Relaxed structures: YMnNiGe2

In YMnNiGe2, every Ni atom was replaced by Co or Pd. Each began in the structure of YMnNiGe2, and the atoms and the lattice relaxed within its symmetry.

YMnNiGe2 (I-4m2), spin-polarized, relaxed in GAM (VASP) (doubtful):
{"group": "I-4m2", "cell": {"a": 4.014, "c": 10.652}, "sites": [["Ge", "4e", 0, 0, 0.3845], ["Mn", "2d", 0, 0.5, 0.75], ["Ni", "2c", 0, 0.5, 0.25], ["Y", "2a", 0, 0, 0]]}

YMnCoGe2 (I-4m2), spin-polarized, relaxed in GAM (VASP) (doubtful):
{"group": "I-4m2", "cell": {"a": 3.943, "c": 10.868}, "sites": [["Co", "2c", 0, 0.5, 0.25], ["Ge", "4e", 0, 0, 0.3862], ["Mn", "2d", 0, 0.5, 0.75], ["Y", "2a", 0, 0, 0]]}

YMnPdGe2 (I-4m2), spin-polarized, relaxed in GAM (VASP):
{"group": "I-4m2", "cell": {"a": 4.114, "c": 11.027}, "sites": [["Ge", "4e", 0, 0, 0.3896], ["Mn", "2d", 0, 0.5, 0.75], ["Pd", "2c", 0, 0.5, 0.25], ["Y", "2a", 0, 0, 0]]}

YMnPdGe2 (I-4m2), held on the lattice of YMnNiGe2, spin-polarized, relaxed in PBEsol (VASP):
{"group": "I-4m2", "cell": {"a": 3.986, "c": 10.187}, "sites": [["Ge", "4e", 0, 0, 0.3839], ["Mn", "2d", 0, 0.5, 0.75], ["Pd", "2c", 0, 0.5, 0.25], ["Y", "2a", 0, 0, 0]]}

YMnPdGe2 (I-4m2), held on the lattice of YMnNiGe2, spin-polarized, relaxed in GAM (VASP) (doubtful):
{"group": "I-4m2", "cell": {"a": 4.014, "c": 10.652}, "sites": [["Ge", "4e", 0, 0, 0.389], ["Mn", "2d", 0, 0.5, 0.75], ["Pd", "2c", 0, 0.5, 0.25], ["Y", "2a", 0, 0, 0]]}
